Relaxed structures: Ga4AlAs2Sb3

In Ga4AlAs2Sb3, every As atom was replaced by N or P. Each began in the structure of Ga4AlAs2Sb3, and the atoms and the lattice relaxed within its symmetry.

Ga4AlAs2Sb3 (R3m), relaxed in PBE (SIESTA):
{"group": "R3m", "cell": {"a": 4.298, "c": 52.61}, "sites": [["Al", "3a", 0, 0, 0.7999], ["As", "3a", 0, 0, 0.3493], ["As", "3a", 0, 0, 0.5508], ["Ga", "3a", 0, 0, 0.0014], ["Ga", "3a", 0, 0, 0.203], ["Ga", "3a", 0, 0, 0.3969], ["Ga", "3a", 0, 0, 0.5985], ["Sb", "3a", 0, 0, 0.1515], ["Sb", "3a", 0, 0, 0.7486], ["Sb", "3a", 0, 0, 0.95]]}

Ga4AlP2Sb3 (R3m), relaxed in PBE (SIESTA):
{"group": "R3m", "cell": {"a": 4.228, "c": 51.884}, "sites": [["Al", "3a", 0, 0, 0.7998], ["Ga", "3a", 0, 0, 0.0022], ["Ga", "3a", 0, 0, 0.2045], ["Ga", "3a", 0, 0, 0.3952], ["Ga", "3a", 0, 0, 0.5976], ["P", "3a", 0, 0, 0.349], ["P", "3a", 0, 0, 0.5513], ["Sb", "3a", 0, 0, 0.1524], ["Sb", "3a", 0, 0, 0.7479], ["Sb", "3a", 0, 0, 0.9501]]}

Ga4AlP2Sb3 (R3m), held on the lattice of Ga4AlAs2Sb3, relaxed in PBEsol (VASP):
{"group": "R3m", "cell": {"a": 4.209, "c": 51.646}, "sites": [["Al", "3a", 0, 0, 0.7998], ["Ga", "3a", 0, 0, 0.0021], ["Ga", "3a", 0, 0, 0.2048], ["Ga", "3a", 0, 0, 0.3949], ["Ga", "3a", 0, 0, 0.5977], ["P", "3a", 0, 0, 0.3489], ["P", "3a", 0, 0, 0.5516], ["Sb", "3a", 0, 0, 0.1527], ["Sb", "3a", 0, 0, 0.7475], ["Sb", "3a", 0, 0, 0.95]]}
